Relaxed structures: PbSn2SSe2

In PbSn2SSe2, a fraction x of the S atoms was replaced by Te. Every composition used one cell of 12 atoms with 2 of these sites, and the atoms and the lattice relaxed.

PbSn2SSe2 (Fmmm), relaxed in PBEsol (VASP):
{"group": "Fmmm", "cell": {"a": 5.934, "b": 5.935, "c": 17.822}, "sites": [["Pb", "4a", 0, 0, 0], ["S", "4b", 0, 0, 0.5], ["Se", "8i", 0, 0, 0.1696], ["Sn", "8i", 0, 0, 0.3369]]}

PbSn2SSe2 (started in Fmmm), relaxed in GAM (VASP):
{"group": "I4/mmm", "cell": {"a": 4.386, "c": 18.659}, "sites": [["Pb", "2a", 0, 0, 0], ["S", "2b", 0, 0, 0.5], ["Se", "4e", 0, 0, 0.168], ["Sn", "4e", 0, 0, 0.3373]]}

PbSn2SSe2 (started in Fmmm), relaxed in r2SCAN (VASP):
{"group": "I4/mmm", "cell": {"a": 4.246, "c": 18.032}, "sites": [["Pb", "2a", 0, 0, 0], ["S", "2b", 0, 0, 0.5], ["Se", "4e", 0, 0, 0.1694], ["Sn", "4e", 0, 0, 0.3365]]}

Pb2Sn4TeSSe4 (Cmmm), unstable to distortion according to a learned potential, relaxed in GAM (VASP):
{"group": "Cmmm", "cell": {"a": 6.34, "b": 18.937, "c": 6.339}, "sites": [["Pb", "2a", 0, 0, 0], ["Pb", "2c", 0, 0.5, 0.5], ["S", "2d", 0, 0, 0.5], ["Se", "4i", 0, 0.1675, 0], ["Se", "4j", 0, 0.3304, 0.5], ["Sn", "4i", 0, 0.3261, 0], ["Sn", "4j", 0, 0.161, 0.5], ["Te", "2b", 0, 0.5, 0]]}

PbSn2TeSe2 (I4/mmm), relaxed in PBEsol (VASP):
{"group": "I4/mmm", "cell": {"a": 4.352, "c": 18.347}, "sites": [["Pb", "2a", 0, 0, 0], ["Se", "4e", 0, 0, 0.1687], ["Sn", "4e", 0, 0, 0.328], ["Te", "2b", 0, 0, 0.5]]}

PbSn2TeSe2 (I4/mmm), relaxed in r2SCAN (VASP):
{"group": "I4/mmm", "cell": {"a": 4.407, "c": 18.584}, "sites": [["Pb", "2a", 0, 0, 0], ["Se", "4e", 0, 0, 0.1694], ["Sn", "4e", 0, 0, 0.3274], ["Te", "2b", 0, 0, 0.5]]}
